Crystal record: Cr2AlAs (P21)

The starting structure is that of MnSi (P2_13), with Si replaced by equal parts of Al and As and Mn replaced by Cr in one ordered arrangement.

Method
Structure relaxed by PBEsol in the program VASP. Relaxed separately: the machine-learned potential SevenNet-l3i5.

Computing times, on virtual CPUs of a shared server
Method | k-points | One run
PBEsol (VASP) | 8×8×8 | 3.2 min on 8 CPUs
SevenNet-l3i5 | n/a | under 1 s on 1 CPU
One run is the wall time to compute the 8-atom cell from scratch, at fixed geometry with those k-points, plus any analysis of its bands, orbitals and charges, which differs between methods.

The density of states is a broadened average over interpolated bands, and can be 20% or more from the value at the Fermi level itself. Bulk Cr2AlAs was computed with parallel spins. At its relaxed geometry under PBEsol, one antiparallel start ends within 15 meV per magnetic atom, so the true order is left open.

Structure
The crystal is monoclinic (P21). Its primitive cell in extended XYZ format, in Å:
8
Lattice="4.7499 0 0.0844 0 4.7148 0 0.085 0 4.6567" pbc="T T T"
Al 3.118 4.018 4.304
Al 1.717 1.66 0.437
Cr 1.668 0.627 2.823
Cr 0.59 4.071 0.576
Cr 4.245 1.713 4.165
Cr 3.167 2.985 1.918
As 3.947 0.714 1.921
As 0.888 3.071 2.82

Stability
At 0 K, SevenNet-l3i5 finds no imaginary vibration in a supercell of 64 atoms.

Properties
Property | PBEsol | SevenNet-l3i5
Formation energy (eV/atom) | −0.076 | −0.083
Spin moment per atom (μB) | 0.23 | n/a
Volume per atom (Å³) | 13.03 | 13.71
Bulk modulus (GPa) | n/a | 152
Density of states at E_F (states/eV per atom) | 0.92 | n/a

It has no band gap in PBEsol, and the states at the Fermi level are mainly Cr d.